Relaxed structures: MoN

In MoN, a fraction x of the Mo atoms was replaced by Ta. Every composition used one cell of 6 atoms with 3 of these sites, and the atoms and the lattice relaxed.

MoN (P-6m2), relaxed in RPBE (Quantum ESPRESSO):
{"group": "P-6m2", "cell": {"a": 2.881, "c": 2.857}, "sites": [["Mo", "1a", 0, 0, 0], ["N", "1d", "1/3", "2/3", 0.5]]}

TaMo2N3 (R32), relaxed in RPBE (Quantum ESPRESSO):
{"group": "R32", "cell": {"a": 5.05, "c": 8.595}, "sites": [["Mo", "6c", 0, 0, 0.334], ["N", "9e", 0, 0.6631, 0.5], ["Ta", "3a", 0, 0, 0]]}

TaMo2N3 (R32), relaxed in rSCAN (VASP):
{"group": "R32", "cell": {"a": 5.014, "c": 8.531}, "sites": [["Mo", "6c", 0, 0, 0.334], ["N", "9e", 0, 0.663, 0.5], ["Ta", "3a", 0, 0, 0]]}

TaMo2N3 (R32), relaxed in PBE (SIESTA):
{"group": "R32", "cell": {"a": 5.041, "c": 8.579}, "sites": [["Mo", "6c", 0, 0, 0.3341], ["N", "9e", 0, 0.663, 0.5], ["Ta", "3a", 0, 0, 0]]}

Ta2MoN3 (R32), relaxed in PBEsol (VASP):
{"group": "R32", "cell": {"a": 5.036, "c": 8.533}, "sites": [["Mo", "3b", 0, 0, 0.5], ["N", "9d", 0, 0.6703, 0], ["Ta", "6c", 0, 0, 0.1676]]}

Ta2MoN3 (R32), relaxed in RPBE (Quantum ESPRESSO):
{"group": "R32", "cell": {"a": 5.097, "c": 8.637}, "sites": [["Mo", "3b", 0, 0, 0.5], ["N", "9d", 0, 0.671, 0], ["Ta", "6c", 0, 0, 0.1677]]}

Ta2MoN3 (R32), relaxed in PBE (SIESTA):
{"group": "R32", "cell": {"a": 5.086, "c": 8.617}, "sites": [["Mo", "3b", 0, 0, 0.5], ["N", "9d", 0, 0.6711, 0], ["Ta", "6c", 0, 0, 0.1677]]}

TaN (P-6m2), relaxed in RPBE (Quantum ESPRESSO):
{"group": "P-6m2", "cell": {"a": 2.961, "c": 2.909}, "sites": [["N", "1d", "1/3", "2/3", 0.5], ["Ta", "1a", 0, 0, 0]]}
